Relaxed structures: NpRu2

In NpRu2, every Ru atom was replaced by Mn, Fe or Ni. Each began in the structure of NpRu2, and the atoms and the lattice relaxed within its symmetry.

NpRu2 (Fd-3m), spin-polarized, unstable to distortion according to a learned potential, relaxed in PBEsol (VASP):
{"group": "Fd-3m", "origin": 2, "cell": {"a": 7.351}, "sites": [["Np", "8a", 0.125, 0.125, 0.125], ["Ru", "16d", 0, 0, 0.5]]}

NpRu2 (Fd-3m), spin-polarized, unstable to distortion according to a learned potential, relaxed in rVV10 (our DFT code) (doubtful):
{"group": "Fd-3m", "origin": 2, "cell": {"a": 7.555}, "sites": [["Np", "8a", 0.125, 0.125, 0.125], ["Ru", "16d", 0, 0, 0.5]]}

NpRu2 (Fd-3m), spin-polarized, unstable to distortion according to a learned potential, relaxed in SOGGA11 (VASP):
{"group": "Fd-3m", "origin": 2, "cell": {"a": 7.315}, "sites": [["Np", "8a", 0.125, 0.125, 0.125], ["Ru", "16d", 0, 0, 0.5]]}

NpRu2 (Fd-3m), spin-polarized, unstable to distortion according to a learned potential, relaxed in r2SCAN (our DFT code) (doubtful):
{"group": "Fd-3m", "origin": 2, "cell": {"a": 7.508}, "sites": [["Np", "8a", 0.125, 0.125, 0.125], ["Ru", "16d", 0, 0, 0.5]]}

NpMn2 (Fd-3m), spin-polarized, unstable to distortion according to a learned potential, relaxed in PBEsol (VASP) (doubtful):
{"group": "Fd-3m", "origin": 2, "cell": {"a": 6.816}, "sites": [["Mn", "16d", 0, 0, 0.5], ["Np", "8a", 0.125, 0.125, 0.125]]}

NpMn2 (Fd-3m), spin-polarized, unstable to distortion according to a learned potential, relaxed in SOGGA11 (VASP) (doubtful):
{"group": "Fd-3m", "origin": 2, "cell": {"a": 6.863}, "sites": [["Mn", "16d", 0, 0, 0.5], ["Np", "8a", 0.125, 0.125, 0.125]]}

NpNi2 (Fd-3m), spin-polarized, relaxed in PBEsol (VASP):
{"group": "Fd-3m", "origin": 2, "cell": {"a": 6.922}, "sites": [["Ni", "16d", 0, 0, 0.5], ["Np", "8a", 0.125, 0.125, 0.125]]}

NpNi2 (Fd-3m), spin-polarized, relaxed in rVV10 (our DFT code):
{"group": "Fd-3m", "origin": 2, "cell": {"a": 7.135}, "sites": [["Ni", "16d", 0, 0, 0.5], ["Np", "8a", 0.125, 0.125, 0.125]]}

NpNi2 (Fd-3m), spin-polarized, relaxed in HSE06 (our DFT code):
{"group": "Fd-3m", "origin": 2, "cell": {"a": 7.125}, "sites": [["Ni", "16d", 0, 0, 0.5], ["Np", "8a", 0.125, 0.125, 0.125]]}

NpNi2 (Fd-3m), spin-polarized, relaxed in HISS (our DFT code):
{"group": "Fd-3m", "origin": 2, "cell": {"a": 7.173}, "sites": [["Ni", "16d", 0, 0, 0.5], ["Np", "8a", 0.125, 0.125, 0.125]]}
